Relaxed structures from a DFT study of As on Mg's site in MgF2 (P42/mnm)

They can include metastable forms and reference structures, such as a clean host or a free molecule. Learned potentials proposed many of the starting structures, and made any amorphous part.

A periodic cell (AsF52Mg25, charge +3), relaxed in r2SCAN:
78
Lattice="9.2388 0 -3.0447 0 4.6194 -9.1341 4.6194 9.2388 0" pbc="T T T"
F 8.4 5.456 -10.891
Mg 6.786 7.066 -10.655
F 10.198 8.262 -10.677
F 10.173 12.939 -10.678
F 8.412 10.061 -10.624
Mg 11.44 11.458 -10.544
F 6.065 6 -9.178
F 10.614 5.979 -9.204
F 7.888 7.738 -9.178
F 7.842 12.45 -9.154
F 12.474 12.501 -9.191
Mg 4.656 4.613 -9.142
F 1.238 5.854 -9.137
F 3.179 7.808 -9.149
Mg 9.3 9.124 -9.108
Mg 4.584 9.274 -9.147
F 6.022 10.677 -9.147
F 10.634 10.589 -9.048
Mg 9.24 4.617 -8.94
F 5.465 13.016 -7.849
F 3.682 5.534 -7.667
F 5.521 8.343 -7.673
F 12.975 10.204 -7.671
F 5.529 3.704 -7.603
Mg 6.923 6.935 -7.599
F 10.179 8.275 -7.573
F 8.392 10.052 -7.615
F 3.691 10.196 -7.645
Mg 7.091 11.42 -7.643
Mg 11.543 11.557 -7.571
F 8.293 5.498 -7.544
Mg 2.437 7.007 -7.528
F 3.163 3.262 -6.156
Mg 4.654 9.273 -6.154
F 6.007 10.706 -6.168
Mg 4.591 4.659 -6.118
F 5.998 6.038 -6.096
F 10.619 5.97 -6.144
F 7.865 7.818 -6.082
Mg 9.271 9.198 -6.06
F 7.855 3.151 -6.011
Mg 9.209 4.585 -6.024
F 3.244 7.887 -6.034
F 10.699 10.595 -6.022
Mg 11.427 6.851 -4.65
Mg 2.32 2.3 -4.607
F 5.471 3.805 -4.563
F 3.684 5.582 -4.605
Mg 2.312 6.928 -4.566
Mg 6.939 6.923 -4.579
F 5.571 8.36 -4.635
F 8.333 10.154 -4.576
Mg 6.772 2.438 -4.536
F 0.888 3.653 -4.507
F 10.172 3.662 -4.533
F 8.342 5.515 -4.505
F 10.181 8.324 -4.51
F 8.395 0.841 -4.329
Mg 4.625 9.241 -3.238
F 3.229 3.267 -3.129
Mg 4.563 4.733 -3.07
F 1.389 1.358 -2.987
F 6.021 1.408 -3.024
F 7.841 3.18 -3.031
Mg 9.28 4.583 -3.031
F 5.975 6.118 -3
F 10.684 6.05 -3.029
F 3.249 7.878 -2.974
F 7.798 7.857 -3
F 12.624 8.005 -3.041
Mg 9.206 9.245 -3.036
Mg 2.422 2.399 -1.633
F 5.451 3.797 -1.554
F 3.69 0.919 -1.501
F 3.665 5.595 -1.501
Mg 7.077 6.792 -1.524
F 5.461 8.399 -1.288
As 0.005 0.001 -0.002

A periodic cell (AsF52Mg25, charge +1), relaxed in r2SCAN:
78
Lattice="9.2388 0 -3.0447 0 4.6194 -9.1341 4.6194 9.2388 0" pbc="T T T"
F 10.175 8.311 -10.658
F 10.145 12.933 -10.653
F 8.339 5.53 -10.622
Mg 6.883 6.974 -10.65
F 8.356 10.11 -10.638
Mg 11.498 11.5 -10.614
F 10.644 6.02 -9.151
Mg 4.632 4.622 -9.134
F 6.032 6.017 -9.142
F 1.44 6.055 -9.137
F 7.854 7.812 -9.142
F 3.238 7.851 -9.138
Mg 9.264 9.192 -9.122
Mg 4.624 9.266 -9.142
F 10.635 10.613 -9.102
F 6.01 10.69 -9.137
F 7.81 12.485 -9.139
F 12.45 12.473 -9.146
As 4.652 13.835 -9.134
Mg 9.246 4.617 -9.032
F 5.525 3.704 -7.613
F 3.713 5.538 -7.622
F 8.321 5.522 -7.576
Mg 6.93 6.933 -7.605
Mg 2.38 6.978 -7.576
F 5.542 8.344 -7.64
F 10.161 8.307 -7.597
F 8.356 10.119 -7.62
F 3.711 10.166 -7.622
F 12.966 10.174 -7.648
Mg 6.999 11.504 -7.604
Mg 11.547 11.553 -7.605
F 0.937 3.685 -7.511
F 3.235 3.219 -6.094
F 7.843 3.203 -6.074
Mg 4.622 4.631 -6.095
Mg 9.235 4.602 -6.06
F 6.022 6.022 -6.094
F 10.635 5.995 -6.113
F 7.854 7.834 -6.09
F 3.242 7.863 -6.064
Mg 9.254 9.225 -6.082
Mg 4.646 9.252 -6.119
F 6.048 10.635 -6.098
F 10.657 10.625 -6.077
Mg 2.33 2.302 -4.573
Mg 6.881 2.349 -4.567
F 5.524 3.735 -4.563
F 10.17 3.696 -4.555
F 3.714 5.55 -4.58
Mg 2.318 6.929 -4.566
Mg 6.947 6.922 -4.577
Mg 11.497 6.885 -4.602
F 5.553 8.329 -4.605
F 10.161 8.321 -4.556
F 8.35 10.149 -4.563
F 12.96 10.152 -4.602
F 0.914 3.686 -4.53
F 8.336 5.512 -4.546
F 3.245 3.242 -3.075
Mg 4.616 4.662 -3.058
Mg 4.63 9.24 -3.148
F 1.417 1.396 -3.029
F 6.053 1.379 -3.037
F 7.862 3.179 -3.041
Mg 9.251 4.597 -3.038
F 6.037 6.025 -3.045
F 10.64 6.008 -3.04
F 3.223 7.85 -3.029
F 7.858 7.827 -3.046
F 12.419 7.818 -3.039
Mg 9.242 9.233 -3.043
Mg 2.379 2.362 -1.563
F 5.558 8.306 -1.625
F 3.724 0.921 -1.522
F 5.522 3.746 -1.535
F 3.705 5.552 -1.524
Mg 6.995 6.881 -1.537

A periodic cell (AsF52Mg25, charge -1), relaxed in r2SCAN:
78
Lattice="9.2388 0 -3.0447 0 4.6194 -9.1341 4.6194 9.2388 0" pbc="T T T"
As 9.219 4.618 -12.17
Mg 6.907 6.939 -10.658
F 10.134 12.935 -10.652
F 10.166 8.32 -10.646
F 8.336 10.133 -10.642
Mg 11.528 11.51 -10.599
F 8.285 5.566 -10.441
F 1.495 6.128 -9.157
F 3.24 7.868 -9.154
Mg 4.621 9.262 -9.153
Mg 4.606 4.621 -9.137
F 5.987 6.039 -9.134
F 10.634 6.055 -9.12
F 7.824 7.856 -9.141
Mg 9.26 9.206 -9.13
F 6.03 10.637 -9.134
F 10.628 10.615 -9.107
F 7.838 12.448 -9.13
F 12.406 12.481 -9.105
Mg 9.253 4.594 -9.033
F 12.981 10.158 -7.81
F 5.525 3.722 -7.671
F 5.52 8.29 -7.669
F 8.326 10.085 -7.665
F 3.714 5.515 -7.591
F 8.363 5.603 -7.588
Mg 2.346 6.93 -7.603
Mg 6.933 6.928 -7.621
F 10.162 8.331 -7.585
F 3.725 10.137 -7.62
Mg 6.994 11.494 -7.584
Mg 11.576 11.541 -7.558
F 1.172 3.412 -6.798
F 7.626 3.51 -6.124
Mg 4.671 4.582 -6.097
F 6.029 6.021 -6.095
F 10.625 6.026 -6.085
F 3.239 7.827 -6.1
F 7.835 7.836 -6.085
Mg 4.67 9.194 -6.143
Mg 9.202 9.27 -6.081
F 6.216 10.369 -6.062
F 10.45 10.76 -6.131
F 3.457 3.067 -6.039
Mg 9.187 4.662 -6.038
F 12.775 10.515 -5.38
Mg 2.296 2.319 -4.625
Mg 6.885 2.361 -4.592
F 10.132 3.719 -4.561
F 3.701 5.522 -4.595
Mg 2.314 6.93 -4.568
Mg 6.929 6.929 -4.557
Mg 11.511 6.919 -4.579
F 5.5 8.255 -4.596
F 10.145 8.334 -4.583
F 5.544 3.769 -4.507
F 8.343 5.57 -4.509
F 8.341 10.128 -4.516
F 0.871 3.685 -4.368
F 1.482 1.361 -3.087
F 3.231 3.243 -3.068
F 3.22 7.816 -3.057
Mg 4.619 9.263 -3.149
F 6.021 1.409 -3.049
F 7.829 3.222 -3.035
Mg 4.601 4.649 -3.05
Mg 9.236 4.595 -3.025
F 6.032 6.007 -3.036
F 10.618 5.984 -3.026
F 12.347 7.724 -3.022
F 7.866 7.822 -3.04
Mg 9.251 9.236 -3.04
F 5.557 8.295 -1.723
Mg 2.323 2.339 -1.58
F 3.726 0.923 -1.523
F 5.521 3.727 -1.535
F 3.695 5.539 -1.533
Mg 6.942 6.925 -1.516

A periodic cell (AsF52Mg25, charge -3), relaxed in r2SCAN:
78
Lattice="9.2388 0 -3.0447 0 4.6194 -9.1341 4.6194 9.2388 0" pbc="T T T"
F 8.29 10.15 -10.651
Mg 6.834 7.009 -10.618
F 10.129 8.402 -10.628
Mg 11.559 11.578 -10.597
F 10.137 13.001 -10.577
F 8.097 5.654 -10.426
Mg 9.218 4.621 -9.281
Mg 4.527 4.658 -9.116
F 5.87 6.121 -9.088
F 1.459 6.186 -9.127
F 10.529 6.158 -9.124
F 3.279 7.887 -9.102
F 7.777 7.912 -9.078
Mg 9.192 9.278 -9.119
Mg 4.603 9.398 -9.121
F 10.602 10.665 -9.1
F 7.858 12.414 -9.104
F 12.45 12.445 -8.98
F 6.427 10.286 -8.843
F 5.482 3.737 -7.628
F 8.28 5.576 -7.641
Mg 6.881 6.948 -7.598
Mg 11.49 6.943 -7.635
Mg 2.269 6.951 -7.627
F 10.148 8.384 -7.6
F 12.892 10.125 -7.594
Mg 11.516 11.542 -7.551
F 3.684 5.537 -7.546
F 5.464 8.297 -7.538
F 3.664 10.092 -7.521
F 8.472 10.193 -7.523
Mg 7.054 11.533 -7.514
F 1.423 3.795 -7.108
F 7.658 3.429 -6.136
Mg 4.621 4.622 -6.075
Mg 9.178 4.657 -6.132
F 5.997 6.035 -6.056
F 10.488 6.126 -6.144
F 3.198 7.827 -6.078
F 7.819 7.849 -6.091
F 3.465 3.056 -5.95
Mg 4.603 9.224 -6.024
Mg 9.233 9.246 -6.045
F 6.05 10.587 -6.046
F 10.567 10.706 -6.031
F 8.345 1.364 -4.91
Mg 2.285 2.324 -4.566
F 10.102 3.774 -4.6
F 3.614 5.494 -4.601
F 8.276 5.521 -4.587
Mg 11.499 6.93 -4.594
F 5.522 8.324 -4.567
F 10.101 8.338 -4.597
Mg 6.894 2.419 -4.539
F 0.92 3.776 -4.524
F 5.524 3.799 -4.517
Mg 6.922 6.964 -4.514
F 8.262 10.064 -4.518
F 1.353 1.521 -3.11
F 3.278 3.119 -3.081
F 5.977 5.991 -3.071
F 8.039 7.662 -3.085
F 3.234 7.778 -3.143
As 13.1 8.304 -3.067
F 5.948 1.465 -3.043
F 7.756 3.314 -2.986
Mg 4.516 4.642 -3.039
Mg 9.208 4.643 -3.047
F 10.564 6.038 -3.002
Mg 9.228 9.202 -3.016
Mg 4.601 9.27 -2.854
F 6.065 8.519 -1.958
F 3.256 5.217 -1.693
F 3.707 0.934 -1.533
Mg 2.251 2.321 -1.522
F 5.48 3.826 -1.507
Mg 6.789 6.875 -1.42
F 4.798 6.666 -0.823

A periodic cell (AsF52Mg25, charge -2, atomic moments summing to 0.6 μB), relaxed in r2SCAN:
78
Lattice="9.2388 0 -3.0447 0 4.6194 -9.1341 4.6194 9.2388 0" pbc="T T T"
F 8.325 10.171 -10.664
Mg 6.862 6.986 -10.615
F 10.137 8.394 -10.616
Mg 11.517 11.599 -10.586
F 10.102 12.986 -10.573
F 8.125 5.592 -10.402
Mg 9.228 4.645 -9.14
Mg 4.526 4.666 -9.107
F 5.892 6.106 -9.084
F 10.592 6.092 -9.11
F 1.445 6.181 -9.118
F 3.271 7.885 -9.099
F 7.798 7.891 -9.085
Mg 9.193 9.276 -9.116
Mg 4.604 9.37 -9.146
F 10.6 10.665 -9.098
F 7.824 12.442 -9.086
F 6.385 10.314 -8.968
F 12.441 12.461 -9.011
F 5.493 3.749 -7.618
F 8.293 5.576 -7.596
Mg 2.272 6.956 -7.622
Mg 6.886 6.956 -7.591
Mg 11.528 6.955 -7.615
F 5.471 8.318 -7.575
F 10.161 8.371 -7.595
F 12.9 10.138 -7.641
F 3.692 10.174 -7.567
Mg 11.513 11.554 -7.561
F 3.671 5.538 -7.548
F 8.429 10.168 -7.532
Mg 7.01 11.501 -7.539
F 1.106 3.597 -7.222
F 7.729 3.366 -6.117
Mg 4.617 4.635 -6.078
Mg 9.201 4.653 -6.096
F 5.998 6.039 -6.057
F 10.539 6.103 -6.119
F 3.199 7.85 -6.082
F 7.832 7.844 -6.074
Mg 4.604 9.239 -6.075
F 10.532 10.729 -6.062
F 3.345 3.148 -6.012
Mg 9.246 9.236 -6.045
F 6.079 10.55 -6.036
F 8.216 1.15 -4.936
Mg 2.301 2.323 -4.569
Mg 6.899 2.39 -4.556
F 10.134 3.78 -4.58
F 3.655 5.519 -4.576
F 8.288 5.519 -4.562
Mg 11.524 6.885 -4.581
F 5.51 8.322 -4.592
F 10.163 8.342 -4.572
F 0.936 3.783 -4.524
F 5.526 3.774 -4.543
Mg 6.915 6.949 -4.518
F 8.297 10.095 -4.522
F 1.33 1.551 -3.109
F 3.27 3.133 -3.075
Mg 4.554 4.608 -3.052
F 8.01 7.692 -3.082
F 3.251 7.793 -3.056
F 5.986 1.435 -3.035
F 7.795 3.268 -3.004
Mg 9.227 4.634 -3.033
F 5.966 6.005 -3.029
F 10.62 6.049 -3.008
As 13.072 8.474 -3.005
Mg 9.232 9.217 -3.014
Mg 4.642 9.295 -3.011
F 5.982 8.528 -1.946
F 3.374 5.241 -1.65
F 3.7 0.932 -1.533
Mg 2.262 2.314 -1.511
F 5.5 3.782 -1.522
Mg 6.833 6.922 -1.452
F 4.663 6.87 -0.691

A periodic cell (AsF52Mg25, atomic moments summing to 0.7 μB), relaxed in r2SCAN:
78
Lattice="9.2388 0 -3.0447 0 4.6194 -9.1341 4.6194 9.2388 0" pbc="T T T"
Mg 6.922 6.931 -10.659
F 10.172 8.316 -10.653
F 10.151 12.935 -10.652
F 8.331 10.119 -10.644
Mg 11.524 11.509 -10.62
F 8.346 5.512 -10.503
Mg 4.62 4.624 -9.135
F 6.016 6.026 -9.139
F 1.476 6.059 -9.135
F 10.636 6.052 -9.118
F 3.243 7.844 -9.138
F 7.848 7.819 -9.141
Mg 9.254 9.2 -9.127
Mg 4.635 9.251 -9.15
F 10.619 10.621 -9.123
F 6.01 10.674 -9.13
F 7.827 12.469 -9.134
F 12.433 12.464 -9.126
As 4.626 13.853 -9.133
Mg 9.264 4.595 -9.003
F 12.953 10.165 -7.723
F 5.53 3.725 -7.641
F 3.715 5.525 -7.601
F 8.342 5.546 -7.564
Mg 2.359 6.948 -7.58
Mg 6.936 6.923 -7.611
F 5.542 8.321 -7.649
F 10.169 8.327 -7.594
F 3.718 10.147 -7.628
F 8.324 10.095 -7.641
Mg 6.99 11.511 -7.58
Mg 11.538 11.549 -7.605
F 1.074 3.595 -7.164
F 7.76 3.317 -6.117
Mg 4.645 4.606 -6.091
F 6.027 6.02 -6.091
F 10.63 6.002 -6.097
F 3.249 7.845 -6.081
F 7.85 7.828 -6.086
Mg 4.655 9.233 -6.135
Mg 9.232 9.242 -6.086
F 6.117 10.532 -6.061
F 10.525 10.716 -6.127
F 3.353 3.132 -6.05
Mg 9.224 4.614 -6.043
F 12.808 10.257 -5.015
Mg 2.34 2.298 -4.572
Mg 6.888 2.337 -4.598
F 3.708 5.521 -4.583
Mg 2.319 6.924 -4.566
Mg 6.942 6.924 -4.566
Mg 11.517 6.898 -4.597
F 5.537 8.302 -4.614
F 10.162 8.323 -4.576
F 0.925 3.682 -4.457
F 10.161 3.699 -4.55
F 5.554 3.754 -4.537
F 8.335 5.525 -4.528
F 8.348 10.122 -4.537
Mg 4.613 9.253 -3.175
F 1.446 1.382 -3.053
F 3.259 3.226 -3.055
Mg 4.623 4.647 -3.05
F 3.24 7.796 -3.059
F 6.051 1.379 -3.045
F 7.868 3.173 -3.046
Mg 9.243 4.595 -3.028
F 6.029 6.029 -3.036
F 10.632 6.002 -3.04
F 7.861 7.822 -3.037
F 12.403 7.781 -3.045
Mg 9.258 9.224 -3.042
F 5.53 8.337 -1.673
Mg 2.355 2.337 -1.56
F 3.728 0.913 -1.526
F 5.547 3.728 -1.534
F 3.704 5.529 -1.525
Mg 6.955 6.916 -1.518

A periodic cell (AsF52Mg25, charge +2, atomic moments summing to 0.9 μB), relaxed in r2SCAN:
78
Lattice="9.2388 0 -3.0447 0 4.6194 -9.1341 4.6194 9.2388 0" pbc="T T T"
F 8.374 5.492 -10.743
Mg 6.85 7.01 -10.655
F 10.189 8.29 -10.668
F 10.167 12.937 -10.667
F 8.382 10.095 -10.636
Mg 11.487 11.488 -10.587
F 6.057 6.005 -9.16
F 10.635 5.998 -9.174
F 7.875 7.781 -9.16
F 12.47 12.48 -9.163
As 0.011 4.617 -9.134
Mg 4.65 4.616 -9.138
F 1.35 5.95 -9.138
F 3.206 7.822 -9.143
Mg 9.284 9.168 -9.117
Mg 4.607 9.259 -9.144
F 10.643 10.608 -9.085
F 6.017 10.677 -9.142
F 7.833 12.466 -9.146
Mg 9.248 4.615 -9.004
F 0.89 3.739 -7.688
F 5.535 8.339 -7.652
F 5.533 3.702 -7.606
F 3.704 5.535 -7.643
F 8.318 5.511 -7.572
Mg 6.933 6.932 -7.603
Mg 2.399 6.98 -7.559
F 10.175 8.293 -7.59
F 8.373 10.095 -7.617
F 3.706 10.174 -7.633
F 12.973 10.18 -7.648
Mg 7.036 11.47 -7.627
Mg 11.552 11.553 -7.589
F 3.195 3.245 -6.127
Mg 4.612 4.643 -6.104
F 6.016 6.028 -6.094
F 10.635 5.988 -6.122
F 7.862 7.828 -6.086
F 3.244 7.867 -6.057
Mg 9.267 9.213 -6.075
Mg 4.649 9.258 -6.13
F 10.684 10.61 -6.051
F 6.024 10.674 -6.133
F 7.857 3.179 -6.044
Mg 9.229 4.597 -6.049
Mg 2.327 2.301 -4.589
Mg 6.843 2.386 -4.551
F 5.506 3.76 -4.562
F 3.703 5.563 -4.589
Mg 2.319 6.928 -4.567
Mg 6.945 6.923 -4.577
Mg 11.479 6.876 -4.62
F 5.561 8.344 -4.607
F 8.346 10.152 -4.572
F 8.373 0.875 -4.477
F 0.907 3.674 -4.53
F 10.173 3.681 -4.545
F 8.345 5.517 -4.529
F 10.174 8.32 -4.535
Mg 4.632 9.24 -3.174
F 3.236 3.247 -3.093
Mg 4.594 4.687 -3.062
F 1.409 1.376 -3.016
F 6.043 1.392 -3.033
F 7.86 3.182 -3.037
Mg 9.271 4.597 -3.035
F 10.673 6.034 -3.036
F 6.004 6.073 -3.021
F 7.823 7.849 -3.02
F 3.243 7.858 -3.005
F 12.528 7.906 -3.04
Mg 9.229 9.239 -3.04
Mg 2.391 2.367 -1.591
F 3.711 0.918 -1.512
F 5.496 3.761 -1.542
F 3.689 5.567 -1.511
Mg 7.027 6.846 -1.525
F 5.508 8.361 -1.447

A periodic cell (AsF52Mg25, charge -5), relaxed in r2SCAN:
78
Lattice="9.2388 0 -3.0447 0 4.6194 -9.1341 4.6194 9.2388 0" pbc="T T T"
Mg 6.891 6.932 -10.719
F 10.265 8.463 -10.66
F 8.389 10.171 -10.655
Mg 11.629 11.632 -10.7
F 9.802 12.547 -10.419
F 8.703 6.557 -10.133
Mg 8.999 4.765 -9.634
Mg 4.588 4.601 -9.139
F 6.005 6.033 -9.088
F 1.547 6.061 -9.121
F 3.216 7.913 -9.148
Mg 9.253 9.242 -9.134
Mg 4.486 9.462 -9.099
F 6.191 10.555 -9.056
F 3.791 11.277 -9.099
F 12.434 12.472 -9.055
F 10.662 10.589 -9.014
F 7.732 12.521 -9.041
F 7.649 8.209 -8.89
F 8.351 5.616 -7.677
F 5.468 3.682 -7.632
F 3.759 5.571 -7.616
Mg 2.266 6.919 -7.603
Mg 6.903 6.991 -7.633
F 10.132 8.243 -7.649
F 5.411 8.31 -7.566
F 12.993 10.118 -7.581
Mg 6.939 11.529 -7.556
Mg 11.585 11.54 -7.577
F 8.452 10.242 -7.549
F 0.974 3.543 -7.314
F 3.534 9.958 -7.273
F 7.694 3.468 -6.24
Mg 9.252 4.601 -6.196
Mg 4.627 4.642 -6.126
F 1.567 5.858 -6.059
F 10.661 5.944 -6.131
F 6.013 6.066 -6.127
F 7.733 7.905 -6.1
Mg 9.266 9.191 -6.107
F 10.689 10.586 -6.082
F 3.295 3.168 -6.031
F 3.235 7.719 -6.013
Mg 4.626 9.134 -5.98
F 6.122 10.468 -6.048
F 8.678 1.603 -5.102
F 5.684 3.821 -4.792
F 9.94 8.008 -4.787
Mg 2.336 2.237 -4.562
F 10.174 3.739 -4.592
F 3.796 5.46 -4.558
F 8.373 5.557 -4.639
Mg 6.944 6.892 -4.551
F 8.43 10.095 -4.577
Mg 6.985 2.21 -4.465
F 0.909 3.545 -4.485
Mg 2.335 6.795 -4.533
Mg 11.734 7.032 -4.466
F 5.507 8.226 -4.505
F 5.469 2.324 -3.055
F 3.139 3.179 -3.067
F 7.787 3.423 -3.06
Mg 4.791 4.307 -3.059
Mg 9.282 4.65 -3.087
F 6.146 5.86 -3.058
F 10.636 6.021 -3.068
F 7.867 7.788 -3.067
F 3.195 7.857 -3.104
F 6.243 10.427 -3.098
Mg 9.419 9.103 -3.033
Mg 4.624 9.257 -2.873
As 11.937 9.284 -2.883
F 3.675 5.359 -1.863
F 5.574 8.135 -1.714
F 3.778 0.881 -1.532
Mg 2.279 2.253 -1.531
Mg 6.956 6.906 -1.486
F 5.59 3.851 -1.267

A periodic cell (AsF52Mg25, charge -4, atomic moments summing to 0.5 μB), relaxed in r2SCAN:
78
Lattice="9.2388 0 -3.0447 0 4.6194 -9.1341 4.6194 9.2388 0" pbc="T T T"
Mg 6.986 6.959 -10.66
F 8.392 10.193 -10.668
Mg 11.693 11.603 -10.684
F 10.225 8.43 -10.642
F 9.906 12.722 -10.532
F 8.752 6.373 -10.084
Mg 9.19 4.701 -9.299
Mg 4.586 4.616 -9.142
F 6.018 6.02 -9.12
F 1.522 6.068 -9.131
F 3.209 7.911 -9.145
Mg 9.249 9.269 -9.136
Mg 4.491 9.452 -9.128
F 6.189 10.547 -9.084
F 10.644 10.645 -9.063
F 3.804 11.294 -9.146
F 7.797 12.482 -9.084
F 7.674 8.146 -8.971
F 12.465 12.463 -9.027
F 10.145 8.265 -7.652
F 5.498 3.704 -7.627
F 3.755 5.566 -7.623
F 8.336 5.601 -7.597
Mg 2.245 6.896 -7.597
Mg 6.895 6.984 -7.642
F 5.435 8.316 -7.591
F 12.985 10.119 -7.595
F 8.423 10.224 -7.57
Mg 6.93 11.544 -7.592
Mg 11.57 11.536 -7.573
F 0.979 3.588 -7.367
F 3.545 9.958 -7.311
F 7.751 3.372 -6.17
F 3.284 3.187 -6.059
Mg 9.245 4.617 -6.139
Mg 4.624 4.65 -6.119
F 10.653 5.981 -6.103
F 6.017 6.058 -6.122
F 7.74 7.894 -6.116
Mg 9.245 9.191 -6.124
F 6.081 10.515 -6.073
F 10.656 10.592 -6.083
F 1.633 5.848 -5.994
F 3.241 7.734 -6.021
Mg 4.63 9.139 -6.012
F 8.587 1.395 -4.981
F 5.659 3.786 -4.76
F 9.926 8.073 -4.734
Mg 2.304 2.284 -4.601
F 0.88 3.658 -4.567
F 10.148 3.721 -4.598
F 8.369 5.555 -4.608
Mg 6.946 6.897 -4.556
F 8.36 10.111 -4.618
Mg 6.951 2.227 -4.48
F 3.817 5.477 -4.537
Mg 2.371 6.834 -4.508
Mg 11.688 6.975 -4.482
F 5.519 8.245 -4.528
F 5.456 2.153 -3.051
F 3.139 3.179 -3.099
Mg 4.769 4.324 -3.063
Mg 9.28 4.641 -3.066
F 6.128 5.876 -3.064
F 7.853 7.824 -3.073
F 3.204 7.865 -3.06
Mg 9.328 9.221 -3.083
F 6.167 10.526 -3.125
F 7.792 3.383 -3.045
F 10.64 6.019 -3.047
Mg 4.664 9.237 -2.95
As 11.965 9.253 -2.835
F 3.634 5.32 -1.852
F 5.575 8.176 -1.706
F 3.733 0.888 -1.538
Mg 2.28 2.269 -1.524
Mg 6.938 6.912 -1.507
F 5.587 3.819 -1.323

A periodic cell (AsF52Mg25, charge -2, atomic moments summing to 0.5 μB), relaxed in r2SCAN:
78
Lattice="9.2388 0 -3.0447 0 4.6194 -9.1341 4.6194 9.2388 0" pbc="T T T"
F 8.408 10.054 -10.684
Mg 11.57 11.548 -10.66
Mg 6.866 6.929 -10.63
F 10.218 8.284 -10.603
F 10.15 12.955 -10.618
F 8.08 5.544 -10.32
Mg 9.228 4.595 -9.161
Mg 9.28 9.204 -9.153
F 6.073 10.548 -9.152
Mg 4.583 4.622 -9.134
F 5.884 6.093 -9.087
F 3.202 7.789 -9.12
F 7.809 7.876 -9.103
Mg 4.587 9.237 -9.125
F 10.645 10.632 -9.129
F 7.886 12.372 -9.143
F 12.501 12.376 -9.097
As 0.92 5.224 -8.971
F 10.644 6 -8.989
F 5.581 3.708 -7.652
F 8.298 5.506 -7.616
Mg 6.923 6.908 -7.621
F 5.533 8.314 -7.608
F 10.222 8.374 -7.63
F 3.708 10.088 -7.579
F 8.344 10.078 -7.629
F 12.966 10.089 -7.641
Mg 6.971 11.454 -7.626
Mg 11.589 11.512 -7.596
F 3.806 5.501 -7.526
Mg 2.335 6.823 -7.545
F 5.644 12.784 -7.376
Mg 9.28 4.677 -6.158
F 10.56 6.186 -6.151
F 3.316 3.124 -6.105
F 7.879 3.244 -6.098
Mg 4.688 4.552 -6.086
F 6.066 5.979 -6.08
F 3.271 7.787 -6.083
F 7.888 7.79 -6.109
Mg 4.645 9.196 -6.076
Mg 9.277 9.212 -6.097
F 6.082 10.541 -6.089
F 10.513 10.735 -6.144
F 12.662 10.072 -4.933
F 10.555 4.126 -4.834
Mg 2.332 2.271 -4.607
Mg 6.947 2.283 -4.566
F 0.949 3.695 -4.58
F 5.557 3.671 -4.59
F 8.373 5.44 -4.586
F 3.741 5.477 -4.577
Mg 2.362 6.933 -4.557
Mg 6.99 6.877 -4.563
Mg 11.579 6.913 -4.554
F 5.587 8.274 -4.622
F 10.189 8.341 -4.588
F 8.32 10.069 -4.576
F 9.794 2.36 -3.741
F 1.415 1.41 -3.095
F 3.334 3.144 -3.143
Mg 9.357 4.422 -3.126
Mg 4.666 4.584 -3.063
F 6.159 5.822 -3.119
F 3.28 7.736 -3.082
F 8.004 7.713 -3.091
F 5.972 1.419 -3.044
F 7.69 3.293 -2.998
F 10.607 5.96 -3.008
F 12.41 7.671 -3.034
Mg 4.647 9.174 -2.991
Mg 9.283 9.203 -3.05
F 5.691 8.007 -1.966
F 3.703 0.908 -1.565
Mg 2.329 2.406 -1.611
F 3.721 5.471 -1.566
Mg 7.025 6.79 -1.573
F 5.471 3.68 -1.491

A periodic cell (AsF52Mg25, charge -3), relaxed in r2SCAN:
78
Lattice="9.2388 0 -3.0447 0 4.6194 -9.1341 4.6194 9.2388 0" pbc="T T T"
Mg 6.904 6.838 -10.756
F 10.201 8.316 -10.652
F 8.402 10.092 -10.666
Mg 11.583 11.48 -10.596
F 10.074 12.786 -10.558
F 8.486 5.988 -10.24
Mg 9.272 4.576 -9.297
F 5.998 5.998 -9.166
F 1.532 6.08 -9.169
F 3.299 7.833 -9.153
Mg 4.612 4.582 -9.141
F 7.739 7.999 -9.073
Mg 4.653 9.243 -9.113
Mg 9.272 9.169 -9.145
F 10.671 10.56 -9.078
F 6.034 10.678 -9.121
F 7.943 12.354 -9.107
F 12.469 12.426 -8.988
Mg 6.975 6.902 -7.672
F 5.549 3.697 -7.633
F 3.761 5.51 -7.615
F 8.387 5.546 -7.612
Mg 2.291 6.849 -7.64
F 5.559 8.3 -7.599
F 10.181 8.29 -7.616
F 8.389 10.102 -7.624
F 12.98 10.094 -7.629
Mg 7.042 11.495 -7.586
Mg 11.586 11.5 -7.564
F 3.726 10.033 -7.542
F 1.42 3.74 -7.192
F 7.771 3.35 -6.159
Mg 4.66 4.632 -6.119
Mg 9.278 4.593 -6.147
F 10.687 5.986 -6.103
F 6.044 6.055 -6.137
F 3.274 7.779 -6.113
F 7.875 7.802 -6.126
Mg 9.248 9.205 -6.099
F 6.113 10.539 -6.089
F 10.56 10.676 -6.099
F 3.493 3.048 -5.992
F 1.5 6.012 -6.032
Mg 4.672 9.173 -6.045
F 8.305 1.232 -4.958
F 5.689 3.914 -4.667
F 10.193 8.294 -4.673
Mg 2.358 2.282 -4.581
Mg 6.896 2.38 -4.592
F 0.954 3.679 -4.566
F 10.179 3.687 -4.617
F 3.759 5.48 -4.563
F 8.371 5.485 -4.609
Mg 2.363 6.885 -4.582
Mg 6.997 6.915 -4.565
Mg 11.63 6.897 -4.594
F 5.588 8.277 -4.578
F 8.313 10.018 -4.567
F 5.51 2.01 -3.193
F 3.279 7.791 -3.168
F 1.45 1.412 -3.113
F 3.222 3.231 -3.052
F 7.823 3.238 -3.063
Mg 4.723 4.518 -3.051
Mg 9.281 4.546 -3.08
F 6.132 5.943 -3.053
F 10.658 5.919 -3.062
F 8.107 7.704 -3.134
Mg 9.462 9.252 -3.058
As 13.042 8.328 -2.976
Mg 4.661 9.209 -2.889
F 6.914 0.374 -2.809
F 5.981 8.337 -1.894
F 3.789 0.86 -1.559
F 3.763 5.445 -1.576
Mg 7.078 6.903 -1.555
Mg 2.326 2.236 -1.543
F 5.625 3.765 -1.444
